Relaxed structures: Ru7Pt

A uniaxial stress strained Ru7Pt along [010]. Positive strain is tensile. Indices refer to the conventional cell of the ordered crystal (Fmm2). On the hexagonal axes of the simpler crystal in which Ru and Pt aren't told apart, [010] is of the type <0001>. The atoms and the rest of the lattice relaxed, so that the only stress is the imposed one.

Ru7Pt (Fmm2), -2% uniaxial strain along [010], relaxed in r2SCAN (VASP):
{"group": "Fmm2", "cell": {"a": 5.46, "b": 8.427, "c": 9.464}, "sites": [["Pt", "4a", 0, 0, 0.7928], ["Ru", "4a", 0, 0, 0.2909], ["Ru", "8b", 0.25, 0.25, 0.2068], ["Ru", "8c", 0, 0.2467, 0.4591], ["Ru", "8d", 0.2484, 0, 0.0422]]}

Ru7Pt (Fmm2), -2% uniaxial strain along [010], relaxed in PBEsol (VASP):
{"group": "Fmm2", "cell": {"a": 5.425, "b": 8.382, "c": 9.404}, "sites": [["Pt", "4a", 0, 0, 0.7927], ["Ru", "4a", 0, 0, 0.291], ["Ru", "8b", 0.25, 0.25, 0.2069], ["Ru", "8c", 0, 0.247, 0.4591], ["Ru", "8d", 0.2487, 0, 0.0421]]}

Ru7Pt (Fmm2), -1% uniaxial strain along [010], relaxed in r2SCAN (VASP):
{"group": "Fmm2", "cell": {"a": 5.445, "b": 8.513, "c": 9.439}, "sites": [["Pt", "4a", 0, 0, 0.7928], ["Ru", "4a", 0, 0, 0.291], ["Ru", "8b", 0.25, 0.25, 0.2068], ["Ru", "8c", 0, 0.2466, 0.459], ["Ru", "8d", 0.2485, 0, 0.0423]]}

Ru7Pt (Fmm2), -1% uniaxial strain along [010], relaxed in PBEsol (VASP):
{"group": "Fmm2", "cell": {"a": 5.411, "b": 8.468, "c": 9.379}, "sites": [["Pt", "4a", 0, 0, 0.7927], ["Ru", "4a", 0, 0, 0.2911], ["Ru", "8b", 0.25, 0.25, 0.2069], ["Ru", "8c", 0, 0.2469, 0.459], ["Ru", "8d", 0.2487, 0, 0.0422]]}

Ru7Pt (Fmm2), +1% uniaxial strain along [010], relaxed in r2SCAN (VASP):
{"group": "Fmm2", "cell": {"a": 5.421, "b": 8.685, "c": 9.394}, "sites": [["Pt", "4a", 0, 0, 0.7928], ["Ru", "4a", 0, 0, 0.291], ["Ru", "8b", 0.25, 0.25, 0.2068], ["Ru", "8c", 0, 0.2461, 0.4589], ["Ru", "8d", 0.2484, 0, 0.0424]]}

Ru7Pt (Fmm2), +1% uniaxial strain along [010], relaxed in PBEsol (VASP):
{"group": "Fmm2", "cell": {"a": 5.387, "b": 8.639, "c": 9.336}, "sites": [["Pt", "4a", 0, 0, 0.7927], ["Ru", "4a", 0, 0, 0.2911], ["Ru", "8b", 0.25, 0.25, 0.2069], ["Ru", "8c", 0, 0.2465, 0.4589], ["Ru", "8d", 0.2486, 0, 0.0423]]}

Ru7Pt (Fmm2), +2% uniaxial strain along [010], relaxed in r2SCAN (VASP):
{"group": "Fmm2", "cell": {"a": 5.41, "b": 8.77, "c": 9.374}, "sites": [["Pt", "4a", 0, 0, 0.7928], ["Ru", "4a", 0, 0, 0.291], ["Ru", "8b", 0.25, 0.25, 0.2068], ["Ru", "8c", 0, 0.2457, 0.4589], ["Ru", "8d", 0.2483, 0, 0.0424]]}

Ru7Pt (Fmm2), +2% uniaxial strain along [010], relaxed in PBEsol (VASP):
{"group": "Fmm2", "cell": {"a": 5.376, "b": 8.724, "c": 9.316}, "sites": [["Pt", "4a", 0, 0, 0.7927], ["Ru", "4a", 0, 0, 0.2911], ["Ru", "8b", 0.25, 0.25, 0.2069], ["Ru", "8c", 0, 0.2462, 0.4589], ["Ru", "8d", 0.2486, 0, 0.0423]]}

Ru7Pt (Fmm2), +2% uniaxial strain along [010], other dimensions held, relaxed in r2SCAN (VASP):
{"group": "Fmm2", "cell": {"a": 5.433, "b": 8.77, "c": 9.415}, "sites": [["Pt", "4a", 0, 0, 0.7928], ["Ru", "4a", 0, 0, 0.291], ["Ru", "8b", 0.25, 0.25, 0.2068], ["Ru", "8c", 0, 0.2456, 0.4589], ["Ru", "8d", 0.2483, 0, 0.0424]]}

Ru7Pt (Fmm2), +2% uniaxial strain along [010], other dimensions held, relaxed in PBEsol (VASP):
{"group": "Fmm2", "cell": {"a": 5.399, "b": 8.724, "c": 9.357}, "sites": [["Pt", "4a", 0, 0, 0.7927], ["Ru", "4a", 0, 0, 0.2911], ["Ru", "8b", 0.25, 0.25, 0.2069], ["Ru", "8c", 0, 0.2462, 0.4589], ["Ru", "8d", 0.2486, 0, 0.0423]]}
